Relaxed structures: InGa3Se3S

Hydrostatic pressure was applied to InGa3Se3S. The atoms and the lattice relaxed at each pressure.

InGa3Se3S (P3m1), relaxed in PBEsol+D3(BJ) (GPAW):
{"group": "P3m1", "cell": {"a": 3.732, "c": 15.526}, "sites": [["Ga", "1a", 0, 0, 0.4178], ["Ga", "1a", 0, 0, 0.5739], ["Ga", "1b", "1/3", "2/3", 0.0936], ["In", "1b", "1/3", "2/3", 0.9273], ["S", "1a", 0, 0, 0.1594], ["Se", "1a", 0, 0, 0.8361], ["Se", "1c", "2/3", "1/3", 0.3418], ["Se", "1c", "2/3", "1/3", 0.6501]]}

InGa3Se3S (P3m1), relaxed in LDA (CP2K):
{"group": "P3m1", "cell": {"a": 3.739, "c": 15.829}, "sites": [["Ga", "1a", 0, 0, 0.4185], ["Ga", "1a", 0, 0, 0.5707], ["Ga", "1b", "1/3", "2/3", 0.0934], ["In", "1b", "1/3", "2/3", 0.9303], ["S", "1a", 0, 0, 0.1566], ["Se", "1a", 0, 0, 0.8413], ["Se", "1c", "2/3", "1/3", 0.3453], ["Se", "1c", "2/3", "1/3", 0.644]]}

InGa3Se3S (P3m1), at 1.5 GPa, relaxed in r2SCAN+D3(BJ) (VASP):
{"group": "P3m1", "cell": {"a": 3.739, "c": 15.717}, "sites": [["Ga", "1a", 0, 0, 0.4189], ["Ga", "1a", 0, 0, 0.5725], ["Ga", "1b", "1/3", "2/3", 0.0934], ["In", "1b", "1/3", "2/3", 0.9285], ["S", "1a", 0, 0, 0.1565], ["Se", "1a", 0, 0, 0.8388], ["Se", "1c", "2/3", "1/3", 0.3455], ["Se", "1c", "2/3", "1/3", 0.6458]]}

InGa3Se3S (P3m1), at 1.5 GPa, relaxed in rev-vdW-DF2 (VASP):
{"group": "P3m1", "cell": {"a": 3.769, "c": 15.673}, "sites": [["Ga", "1a", 0, 0, 0.4179], ["Ga", "1a", 0, 0, 0.5731], ["Ga", "1b", "1/3", "2/3", 0.0945], ["In", "1b", "1/3", "2/3", 0.9279], ["S", "1a", 0, 0, 0.159], ["Se", "1a", 0, 0, 0.8365], ["Se", "1c", "2/3", "1/3", 0.3427], ["Se", "1c", "2/3", "1/3", 0.6484]]}

InGa3Se3S (P3m1), at 1.5 GPa, relaxed in PBEsol+D3(BJ) (GPAW):
{"group": "P3m1", "cell": {"a": 3.702, "c": 15.236}, "sites": [["Ga", "1a", 0, 0, 0.4166], ["Ga", "1a", 0, 0, 0.5747], ["Ga", "1b", "1/3", "2/3", 0.095], ["In", "1b", "1/3", "2/3", 0.9267], ["S", "1a", 0, 0, 0.1624], ["Se", "1a", 0, 0, 0.8332], ["Se", "1c", "2/3", "1/3", 0.3387], ["Se", "1c", "2/3", "1/3", 0.6527]]}

InGa3Se3S (P3m1), at 1.5 GPa, relaxed in LDA (CP2K):
{"group": "P3m1", "cell": {"a": 3.709, "c": 15.403}, "sites": [["Ga", "1a", 0, 0, 0.4173], ["Ga", "1a", 0, 0, 0.5728], ["Ga", "1b", "1/3", "2/3", 0.0949], ["In", "1b", "1/3", "2/3", 0.9283], ["S", "1a", 0, 0, 0.16], ["Se", "1a", 0, 0, 0.8364], ["Se", "1c", "2/3", "1/3", 0.3418], ["Se", "1c", "2/3", "1/3", 0.6484]]}

InGa3Se3S (P3m1), at 3 GPa, relaxed in r2SCAN+D3(BJ) (VASP):
{"group": "P3m1", "cell": {"a": 3.711, "c": 15.448}, "sites": [["Ga", "1a", 0, 0, 0.4179], ["Ga", "1a", 0, 0, 0.5733], ["Ga", "1b", "1/3", "2/3", 0.0947], ["In", "1b", "1/3", "2/3", 0.9279], ["S", "1a", 0, 0, 0.159], ["Se", "1a", 0, 0, 0.8362], ["Se", "1c", "2/3", "1/3", 0.343], ["Se", "1c", "2/3", "1/3", 0.6481]]}

InGa3Se3S (P3m1), at 3 GPa, relaxed in rev-vdW-DF2 (VASP):
{"group": "P3m1", "cell": {"a": 3.737, "c": 15.407}, "sites": [["Ga", "1a", 0, 0, 0.4169], ["Ga", "1a", 0, 0, 0.5738], ["Ga", "1b", "1/3", "2/3", 0.0957], ["In", "1b", "1/3", "2/3", 0.9274], ["S", "1a", 0, 0, 0.1615], ["Se", "1a", 0, 0, 0.8339], ["Se", "1c", "2/3", "1/3", 0.3401], ["Se", "1c", "2/3", "1/3", 0.6507]]}

InGa3Se3S (P3m1), at 3 GPa, relaxed in PBEsol+D3(BJ) (GPAW):
{"group": "P3m1", "cell": {"a": 3.674, "c": 15.041}, "sites": [["Ga", "1a", 0, 0, 0.416], ["Ga", "1a", 0, 0, 0.5751], ["Ga", "1b", "1/3", "2/3", 0.0958], ["In", "1b", "1/3", "2/3", 0.9264], ["S", "1a", 0, 0, 0.1644], ["Se", "1a", 0, 0, 0.8312], ["Se", "1c", "2/3", "1/3", 0.3367], ["Se", "1c", "2/3", "1/3", 0.6545]]}

InGa3Se3S (P3m1), at 3 GPa, relaxed in LDA (CP2K):
{"group": "P3m1", "cell": {"a": 3.683, "c": 15.149}, "sites": [["Ga", "1a", 0, 0, 0.4164], ["Ga", "1a", 0, 0, 0.5735], ["Ga", "1b", "1/3", "2/3", 0.0962], ["In", "1b", "1/3", "2/3", 0.9278], ["S", "1a", 0, 0, 0.1624], ["Se", "1a", 0, 0, 0.8338], ["Se", "1c", "2/3", "1/3", 0.3393], ["Se", "1c", "2/3", "1/3", 0.6507]]}

InGa3Se3S (P3m1), at 4.5 GPa, relaxed in r2SCAN+D3(BJ) (VASP):
{"group": "P3m1", "cell": {"a": 3.686, "c": 15.241}, "sites": [["Ga", "1a", 0, 0, 0.4169], ["Ga", "1a", 0, 0, 0.5735], ["Ga", "1b", "1/3", "2/3", 0.0959], ["In", "1b", "1/3", "2/3", 0.9278], ["S", "1a", 0, 0, 0.1611], ["Se", "1a", 0, 0, 0.8344], ["Se", "1c", "2/3", "1/3", 0.3408], ["Se", "1c", "2/3", "1/3", 0.6495]]}

InGa3Se3S (P3m1), at 4.5 GPa, relaxed in rev-vdW-DF2 (VASP):
{"group": "P3m1", "cell": {"a": 3.708, "c": 15.214}, "sites": [["Ga", "1a", 0, 0, 0.4163], ["Ga", "1a", 0, 0, 0.5742], ["Ga", "1b", "1/3", "2/3", 0.0964], ["In", "1b", "1/3", "2/3", 0.9271], ["S", "1a", 0, 0, 0.1633], ["Se", "1a", 0, 0, 0.832], ["Se", "1c", "2/3", "1/3", 0.3383], ["Se", "1c", "2/3", "1/3", 0.6524]]}

InGa3Se3S (P3m1), at 4.5 GPa, relaxed in PBEsol+D3(BJ) (GPAW):
{"group": "P3m1", "cell": {"a": 3.648, "c": 14.894}, "sites": [["Ga", "1a", 0, 0, 0.4155], ["Ga", "1a", 0, 0, 0.5753], ["Ga", "1b", "1/3", "2/3", 0.0963], ["In", "1b", "1/3", "2/3", 0.9263], ["S", "1a", 0, 0, 0.1659], ["Se", "1a", 0, 0, 0.8297], ["Se", "1c", "2/3", "1/3", 0.3351], ["Se", "1c", "2/3", "1/3", 0.6559]]}

InGa3Se3S (P3m1), at 4.5 GPa, relaxed in LDA (CP2K):
{"group": "P3m1", "cell": {"a": 3.658, "c": 14.968}, "sites": [["Ga", "1a", 0, 0, 0.4158], ["Ga", "1a", 0, 0, 0.574], ["Ga", "1b", "1/3", "2/3", 0.0969], ["In", "1b", "1/3", "2/3", 0.9274], ["S", "1a", 0, 0, 0.1641], ["Se", "1a", 0, 0, 0.8319], ["Se", "1c", "2/3", "1/3", 0.3376], ["Se", "1c", "2/3", "1/3", 0.6524]]}

InGa3Se3S (P3m1), at 6 GPa, relaxed in r2SCAN+D3(BJ) (VASP) (doubtful):
{"group": "P3m1", "cell": {"a": 3.662, "c": 15.084}, "sites": [["Ga", "1a", 0, 0, 0.4165], ["Ga", "1a", 0, 0, 0.574], ["Ga", "1b", "1/3", "2/3", 0.0964], ["In", "1b", "1/3", "2/3", 0.9275], ["S", "1a", 0, 0, 0.1624], ["Se", "1a", 0, 0, 0.8328], ["Se", "1c", "2/3", "1/3", 0.3394], ["Se", "1c", "2/3", "1/3", 0.651]]}

InGa3Se3S (P3m1), at 6 GPa, relaxed in rev-vdW-DF2 (VASP):
{"group": "P3m1", "cell": {"a": 3.681, "c": 15.068}, "sites": [["Ga", "1a", 0, 0, 0.416], ["Ga", "1a", 0, 0, 0.5745], ["Ga", "1b", "1/3", "2/3", 0.0969], ["In", "1b", "1/3", "2/3", 0.927], ["S", "1a", 0, 0, 0.1646], ["Se", "1a", 0, 0, 0.8305], ["Se", "1c", "2/3", "1/3", 0.3369], ["Se", "1c", "2/3", "1/3", 0.6537]]}

InGa3Se3S (P3m1), at 6 GPa, relaxed in PBEsol+D3(BJ) (GPAW):
{"group": "P3m1", "cell": {"a": 3.624, "c": 14.776}, "sites": [["Ga", "1a", 0, 0, 0.4152], ["Ga", "1a", 0, 0, 0.5755], ["Ga", "1b", "1/3", "2/3", 0.0967], ["In", "1b", "1/3", "2/3", 0.9262], ["S", "1a", 0, 0, 0.1671], ["Se", "1a", 0, 0, 0.8284], ["Se", "1c", "2/3", "1/3", 0.3338], ["Se", "1c", "2/3", "1/3", 0.6571]]}

InGa3Se3S (P3m1), at 6 GPa, relaxed in LDA (CP2K):
{"group": "P3m1", "cell": {"a": 3.635, "c": 14.827}, "sites": [["Ga", "1a", 0, 0, 0.4155], ["Ga", "1a", 0, 0, 0.5744], ["Ga", "1b", "1/3", "2/3", 0.0973], ["In", "1b", "1/3", "2/3", 0.9272], ["S", "1a", 0, 0, 0.1653], ["Se", "1a", 0, 0, 0.8303], ["Se", "1c", "2/3", "1/3", 0.3362], ["Se", "1c", "2/3", "1/3", 0.6538]]}
